Relaxed structures: Mg2NF

Films of Mg2NF with (110) faces were cut to different thicknesses. Each has the bulk's composition, and bare surfaces. The in-plane lattice was held at the bulk's, and all atoms relaxed.

The (110) surface of Mg2NF (I41/amd), 4.4 Å film, relaxed in HSE06 (VASP):
12
Lattice="5.8336 -0.0231 0 -2.8384 5.0966 0 0 0 15.9568" pbc="T T F"
N 2.917 -0.012 6.546
Mg 1.215 0.898 6.625
F -1.419 2.548 6.618
Mg 1.78 4.175 6.625
N 0 0 7.978
Mg 3.836 1.156 7.978
F 1.498 2.537 7.978
Mg -0.84 3.917 7.978
F 2.917 -0.012 9.339
Mg 0.199 1.498 9.332
Mg 2.796 3.575 9.332
N -1.419 2.548 9.41

The (110) surface of Mg2NF (I41/amd), 4.4 Å film, relaxed in PBEsol (VASP):
12
Lattice="5.8159 0.0001 0 -2.8095 5.0922 0 0 0 15.9568" pbc="T T F"
N 2.908 0 6.541
Mg 1.189 0.929 6.597
F -1.405 2.546 6.617
Mg 1.817 4.163 6.597
N 0 0 7.978
Mg 3.836 1.169 7.978
F 1.503 2.546 7.978
Mg -0.829 3.923 7.978
F 2.908 0 9.34
Mg 0.239 1.49 9.359
N -1.405 2.546 9.416
Mg 2.767 3.602 9.359

The (110) surface of Mg2NF (I41/amd), 4.4 Å film, relaxed in r2SCAN (VASP):
12
Lattice="5.8199 -0.0194 0 -2.8285 5.0863 0 0 0 15.9568" pbc="T T F"
N 2.91 -0.01 6.546
Mg 1.202 0.915 6.612
F -1.414 2.543 6.637
Mg 1.79 4.152 6.612
N 0 0 7.978
Mg 3.84 1.149 7.978
F 1.496 2.533 7.978
Mg -0.849 3.918 7.978
F 2.91 -0.01 9.32
Mg 0.22 1.494 9.345
Mg 2.771 3.573 9.345
N -1.414 2.543 9.411

The (110) surface of Mg2NF (I41/amd), 5.9 Å film, relaxed in HSE06 (VASP):
16
Lattice="5.8336 -0.0231 0 -2.8384 5.0966 0 0 0 17.4352" pbc="T T F"
F -1.419 2.548 6.522
N 2.917 -0.012 6.726
Mg 1.233 0.914 6.651
Mg 1.762 4.16 6.651
F 1.498 2.537 7.548
Mg 4.006 1.218 7.873
Mg -1.011 3.855 7.873
N 0 0 7.955
N -1.419 2.548 9.48
Mg 0.409 1.307 9.562
Mg 2.587 3.766 9.562
F 2.917 -0.012 9.887
N 1.498 2.537 10.709
Mg 3.181 1.611 10.785
Mg -0.186 3.462 10.785
F 0 0 10.913

The (110) surface of Mg2NF (I41/amd), 5.9 Å film, relaxed in PBEsol (VASP):
16
Lattice="5.8159 0.0001 0 -2.8095 5.0922 0 0 0 17.4352" pbc="T T F"
F -1.405 2.546 6.52
Mg 1.208 0.939 6.632
Mg 1.798 4.153 6.632
N 2.908 0 6.697
F 1.503 2.546 7.607
Mg 3.984 1.233 7.875
Mg -0.978 3.859 7.875
N 0 0 7.957
N -1.405 2.546 9.478
Mg 0.427 1.313 9.56
Mg 2.579 3.779 9.56
F 2.908 0 9.828
N 1.503 2.546 10.738
Mg 3.203 1.607 10.803
Mg -0.196 3.485 10.803
F 0 0 10.915

The (110) surface of Mg2NF (I41/amd), 5.9 Å film, relaxed in r2SCAN (VASP):
16
Lattice="5.8199 -0.0194 0 -2.8285 5.0863 0 0 0 17.4352" pbc="T T F"
F -1.414 2.543 6.537
Mg 1.22 0.927 6.644
Mg 1.771 4.14 6.644
N 2.91 -0.01 6.715
F 1.496 2.533 7.59
Mg 3.997 1.212 7.877
Mg -1.006 3.855 7.877
N 0 0 7.956
N -1.414 2.543 9.479
Mg 0.409 1.311 9.558
Mg 2.583 3.755 9.558
F 2.91 -0.01 9.845
N 1.496 2.533 10.72
Mg 3.185 1.596 10.792
Mg -0.194 3.47 10.792
F 0 0 10.898

The (110) surface of Mg2NF (I41/amd), 7.4 Å film, relaxed in HSE06 (VASP):
20
Lattice="5.8336 -0.0231 0 -2.8384 5.0966 0 0 0 18.9136" pbc="T T F"
N 2.917 -0.012 6.623
F -1.419 2.548 6.587
Mg 1.221 0.917 6.653
Mg 1.774 4.156 6.653
F 1.498 2.537 7.772
Mg 3.946 1.179 7.924
Mg -0.951 3.894 7.924
N 0 0 8.006
F 2.917 -0.012 9.457
Mg 0.387 1.482 9.457
N -1.419 2.548 9.457
Mg 2.608 3.592 9.457
N 1.498 2.537 10.908
Mg 3.462 1.465 10.989
Mg -0.467 3.609 10.989
F 0 0 11.142
N 2.917 -0.012 12.291
Mg 1.284 1.024 12.26
F -1.419 2.548 12.327
Mg 1.711 4.049 12.26

The (110) surface of Mg2NF (I41/amd), 7.4 Å film, relaxed in PBEsol (VASP):
20
Lattice="5.8159 0.0001 0 -2.8095 5.0922 0 0 0 18.9136" pbc="T T F"
N 2.908 0 6.612
Mg 1.196 0.939 6.624
F -1.405 2.546 6.571
Mg 1.81 4.153 6.624
F 1.503 2.546 7.791
Mg 3.935 1.199 7.92
Mg -0.929 3.893 7.92
N 0 0 8
F 2.908 0 9.457
Mg 0.411 1.474 9.457
N -1.405 2.546 9.457
Mg 2.595 3.618 9.457
N 1.503 2.546 10.914
Mg 3.461 1.479 10.993
Mg -0.455 3.614 10.993
F 0 0 11.123
N 2.908 0 12.301
Mg 1.259 1.045 12.289
F -1.405 2.546 12.342
Mg 1.747 4.047 12.289

The (110) surface of Mg2NF (I41/amd), 7.4 Å film, relaxed in r2SCAN (VASP):
20
Lattice="5.8199 -0.0194 0 -2.8285 5.0863 0 0 0 18.9136" pbc="T T F"
N 2.91 -0.01 6.627
Mg 1.208 0.929 6.644
F -1.414 2.543 6.596
Mg 1.783 4.138 6.644
F 1.496 2.533 7.793
Mg 3.942 1.177 7.927
Mg -0.951 3.89 7.927
N 0 0 8.005
F 2.91 -0.01 9.457
Mg 0.395 1.475 9.457
N -1.414 2.543 9.457
Mg 2.597 3.592 9.457
N 1.496 2.533 10.909
Mg 3.45 1.467 10.986
Mg -0.459 3.6 10.986
F 0 0 11.121
N 2.91 -0.01 12.286
Mg 1.266 1.027 12.27
F -1.414 2.543 12.318
Mg 1.726 4.04 12.27

The (110) surface of Mg2NF (I41/amd), 8.9 Å film, relaxed in HSE06 (VASP):
24
Lattice="5.8336 -0.0231 0 -2.8384 5.0966 0 0 0 20.3919" pbc="T T F"
Mg 1.228 0.923 6.65
F -1.419 2.548 6.581
Mg 1.768 4.15 6.65
N 2.917 -0.012 6.657
F 1.498 2.537 7.721
Mg 3.975 1.188 7.907
Mg -0.98 3.885 7.907
N 0 0 7.965
F 2.917 -0.012 9.539
Mg 0.384 1.427 9.496
N -1.419 2.548 9.513
Mg 2.612 3.646 9.496
F 0 0 10.853
Mg 3.3 1.416 10.896
N 1.498 2.537 10.879
Mg -0.305 3.658 10.896
N 2.917 -0.012 12.427
Mg 1.058 1.2 12.485
Mg 1.937 3.873 12.485
F -1.419 2.548 12.671
N 0 0 13.735
Mg 4.144 0.912 13.742
Mg -1.149 4.162 13.742
F 1.498 2.537 13.811

The (110) surface of Mg2NF (I41/amd), 8.9 Å film, relaxed in PBEsol (VASP):
24
Lattice="5.8159 0.0001 0 -2.8095 5.0922 0 0 0 20.3919" pbc="T T F"
N 2.908 0 6.641
Mg 1.203 0.943 6.622
F -1.405 2.546 6.567
Mg 1.804 4.149 6.622
F 1.503 2.546 7.745
Mg 3.96 1.207 7.904
Mg -0.954 3.885 7.904
N 0 0 7.964
F 2.908 0 9.528
Mg 0.409 1.429 9.489
N -1.405 2.546 9.506
Mg 2.598 3.664 9.489
F 0 0 10.864
Mg 3.317 1.429 10.903
N 1.503 2.546 10.886
Mg -0.31 3.664 10.903
N 2.908 0 12.428
Mg 1.052 1.207 12.488
Mg 1.954 3.885 12.488
F -1.405 2.546 12.647
N 0 0 13.751
Mg 4.111 0.943 13.77
F 1.503 2.546 13.825
Mg -1.104 4.149 13.77

The (110) surface of Mg2NF (I41/amd), 8.9 Å film, relaxed in r2SCAN (VASP):
24
Lattice="5.8199 -0.0194 0 -2.8285 5.0863 0 0 0 20.3919" pbc="T T F"
Mg 1.214 0.934 6.643
F -1.414 2.543 6.595
Mg 1.777 4.133 6.643
N 2.91 -0.01 6.659
F 1.496 2.533 7.743
Mg 3.968 1.185 7.914
Mg -0.976 3.882 7.914
N 0 0 7.97
F 2.91 -0.01 9.535
Mg 0.391 1.426 9.494
N -1.414 2.543 9.513
Mg 2.6 3.641 9.494
F 0 0 10.857
Mg 3.301 1.416 10.898
N 1.496 2.533 10.879
Mg -0.31 3.65 10.898
N 2.91 -0.01 12.422
Mg 1.058 1.195 12.478
Mg 1.934 3.872 12.478
F -1.414 2.543 12.649
N 0 0 13.733
Mg 4.124 0.924 13.749
Mg -1.133 4.143 13.749
F 1.496 2.533 13.797
